Relaxed structures: InGa2P2Sb

In InGa2P2Sb, a fraction x of the Ga atoms was replaced by Al. Every composition used one cell of 12 atoms with 4 of these sites, and the atoms and the lattice relaxed.

In2AlGa3P4Sb2 (Cm), relaxed in r2SCAN:
{"group": "Cm", "cell": {"a": 18.048, "b": 4.119, "c": 8.29, "beta": 103.85}, "sites": [["Al", "2a", 0.4899, 0.5, 0.9934], ["Ga", "2a", 0.1715, 0.5, 0.8263], ["Ga", "2a", 0.3393, 0, 0.1492], ["Ga", "2a", 0.4989, 0.5, 0.5063], ["In", "2a", 0.1568, 0.5, 0.3484], ["In", "2a", 0.3409, 0, 0.6836], ["P", "2a", 0.0764, 0.5, 0.5577], ["P", "2a", 0.2498, 0, 0.8764], ["P", "2a", 0.4178, 0.5, 0.2045], ["P", "2a", 0.4239, 0.5, 0.7124], ["Sb", "2a", 0.0784, 0.5, 0.0255], ["Sb", "2a", 0.2565, 0, 0.3664]]}

In2AlGa3P4Sb2 (Cm), relaxed in PBEsol:
{"group": "Cm", "cell": {"a": 17.995, "b": 4.097, "c": 8.263, "beta": 103.87}, "sites": [["Al", "2a", 0.0105, 0, 0.006], ["Ga", "2a", 0.0011, 0, 0.4941], ["Ga", "2a", 0.1603, 0.5, 0.8514], ["Ga", "2a", 0.3277, 0, 0.1743], ["In", "2a", 0.1591, 0.5, 0.3166], ["In", "2a", 0.3443, 0, 0.6515], ["P", "2a", 0.0761, 0, 0.288], ["P", "2a", 0.0822, 0, 0.7938], ["P", "2a", 0.2499, 0.5, 0.1235], ["P", "2a", 0.4237, 0, 0.441], ["Sb", "2a", 0.2437, 0.5, 0.6342], ["Sb", "2a", 0.4212, 0, 0.9755]]}

In2AlGa3P4Sb2 (Cm), relaxed in HSE06:
{"group": "Cm", "cell": {"a": 18.043, "b": 4.121, "c": 8.288, "beta": 103.85}, "sites": [["Al", "2a", 0.01, 0, 0.0064], ["Ga", "2a", 0.0011, 0, 0.494], ["Ga", "2a", 0.1607, 0.5, 0.8503], ["Ga", "2a", 0.3286, 0, 0.1738], ["In", "2a", 0.1591, 0.5, 0.3163], ["In", "2a", 0.3431, 0, 0.6522], ["P", "2a", 0.0763, 0, 0.2876], ["P", "2a", 0.0821, 0, 0.7952], ["P", "2a", 0.2501, 0.5, 0.1236], ["P", "2a", 0.4234, 0, 0.4429], ["Sb", "2a", 0.2438, 0.5, 0.633], ["Sb", "2a", 0.4218, 0, 0.9746]]}

InAlGaP2Sb (Cm), relaxed in PBEsol:
{"group": "Cm", "cell": {"a": 18.006, "b": 4.102, "c": 8.251, "beta": 103.9}, "sites": [["Al", "2a", 0.0101, 0, 0.0046], ["Al", "2a", 0.3271, 0, 0.1769], ["Ga", "2a", 0.0015, 0, 0.4942], ["Ga", "2a", 0.1604, 0.5, 0.8497], ["In", "2a", 0.1587, 0.5, 0.3163], ["In", "2a", 0.3445, 0, 0.6523], ["P", "2a", 0.076, 0, 0.2872], ["P", "2a", 0.0823, 0, 0.7933], ["P", "2a", 0.2499, 0.5, 0.1233], ["P", "2a", 0.4242, 0, 0.4416], ["Sb", "2a", 0.2442, 0.5, 0.6335], ["Sb", "2a", 0.4212, 0, 0.9771]]}

InAlGaP2Sb (Cm), relaxed in HSE06:
{"group": "Cm", "cell": {"a": 18.052, "b": 4.12, "c": 8.276, "beta": 103.86}, "sites": [["Al", "2a", 0.0097, 0, 0.0052], ["Al", "2a", 0.3279, 0, 0.1762], ["Ga", "2a", 0.0013, 0, 0.4939], ["Ga", "2a", 0.1607, 0.5, 0.8495], ["In", "2a", 0.1589, 0.5, 0.3159], ["In", "2a", 0.3435, 0, 0.653], ["P", "2a", 0.0762, 0, 0.2868], ["P", "2a", 0.0822, 0, 0.7947], ["P", "2a", 0.2505, 0.5, 0.1235], ["P", "2a", 0.4235, 0, 0.4425], ["Sb", "2a", 0.244, 0.5, 0.6326], ["Sb", "2a", 0.4216, 0, 0.9763]]}

In2Al3GaP4Sb2 (Cm), relaxed in PBEsol:
{"group": "Cm", "cell": {"a": 17.963, "b": 4.108, "c": 8.254, "beta": 103.89}, "sites": [["Al", "2a", 0.0016, 0, 0.4959], ["Al", "2a", 0.0101, 0, 0.005], ["Al", "2a", 0.3273, 0, 0.1768], ["Ga", "2a", 0.1607, 0.5, 0.8499], ["In", "2a", 0.1583, 0.5, 0.3159], ["In", "2a", 0.3442, 0, 0.6515], ["P", "2a", 0.0753, 0, 0.2878], ["P", "2a", 0.0823, 0, 0.7938], ["P", "2a", 0.2499, 0.5, 0.1234], ["P", "2a", 0.4248, 0, 0.4411], ["Sb", "2a", 0.2442, 0.5, 0.6328], ["Sb", "2a", 0.4212, 0, 0.9762]]}

In2Al3GaP4Sb2 (Cm), relaxed in HSE06:
{"group": "Cm", "cell": {"a": 18.022, "b": 4.119, "c": 8.276, "beta": 103.85}, "sites": [["Al", "2a", 0.0013, 0, 0.4951], ["Al", "2a", 0.0098, 0, 0.0055], ["Al", "2a", 0.3279, 0, 0.1764], ["Ga", "2a", 0.1608, 0.5, 0.8496], ["In", "2a", 0.1585, 0.5, 0.3158], ["In", "2a", 0.3438, 0, 0.6523], ["P", "2a", 0.0755, 0, 0.2876], ["P", "2a", 0.0819, 0, 0.7941], ["P", "2a", 0.2503, 0.5, 0.1237], ["P", "2a", 0.4244, 0, 0.442], ["Sb", "2a", 0.2442, 0.5, 0.6322], ["Sb", "2a", 0.4215, 0, 0.9758]]}

InAl2P2Sb (Cm), relaxed in r2SCAN:
{"group": "Cm", "cell": {"a": 18.041, "b": 4.122, "c": 8.282, "beta": 103.92}, "sites": [["Al", "2a", 0.0014, 0, 0.4946], ["Al", "2a", 0.0098, 0, 0.0053], ["Al", "2a", 0.1601, 0.5, 0.8514], ["Al", "2a", 0.3281, 0, 0.1762], ["In", "2a", 0.1589, 0.5, 0.3166], ["In", "2a", 0.3435, 0, 0.6509], ["P", "2a", 0.0755, 0, 0.2874], ["P", "2a", 0.0823, 0, 0.7942], ["P", "2a", 0.2505, 0.5, 0.1229], ["P", "2a", 0.4246, 0, 0.4414], ["Sb", "2a", 0.2439, 0.5, 0.6339], ["Sb", "2a", 0.4214, 0, 0.9752]]}

InAl2P2Sb (Cm), relaxed in PBEsol:
{"group": "Cm", "cell": {"a": 17.968, "b": 4.109, "c": 8.254, "beta": 103.94}, "sites": [["Al", "2a", 0.1725, 0.5, 0.8234], ["Al", "2a", 0.3401, 0, 0.1482], ["Al", "2a", 0.4901, 0.5, 0.9953], ["Al", "2a", 0.4984, 0.5, 0.505], ["In", "2a", 0.1559, 0.5, 0.3497], ["In", "2a", 0.3412, 0, 0.6831], ["P", "2a", 0.0751, 0.5, 0.5594], ["P", "2a", 0.2498, 0, 0.8766], ["P", "2a", 0.4177, 0.5, 0.2068], ["P", "2a", 0.4244, 0.5, 0.7125], ["Sb", "2a", 0.0789, 0.5, 0.0245], ["Sb", "2a", 0.2558, 0, 0.3656]]}

InAl2P2Sb (Cm), relaxed in HSE06:
{"group": "Cm", "cell": {"a": 18.022, "b": 4.118, "c": 8.274, "beta": 103.91}, "sites": [["Al", "2a", 0.0013, 0, 0.4947], ["Al", "2a", 0.0098, 0, 0.0053], ["Al", "2a", 0.1601, 0.5, 0.8513], ["Al", "2a", 0.3281, 0, 0.1761], ["In", "2a", 0.1589, 0.5, 0.3165], ["In", "2a", 0.3435, 0, 0.6513], ["P", "2a", 0.0757, 0, 0.2875], ["P", "2a", 0.0823, 0, 0.794], ["P", "2a", 0.2504, 0.5, 0.1229], ["P", "2a", 0.4244, 0, 0.4416], ["Sb", "2a", 0.244, 0.5, 0.6337], ["Sb", "2a", 0.4215, 0, 0.9752]]}
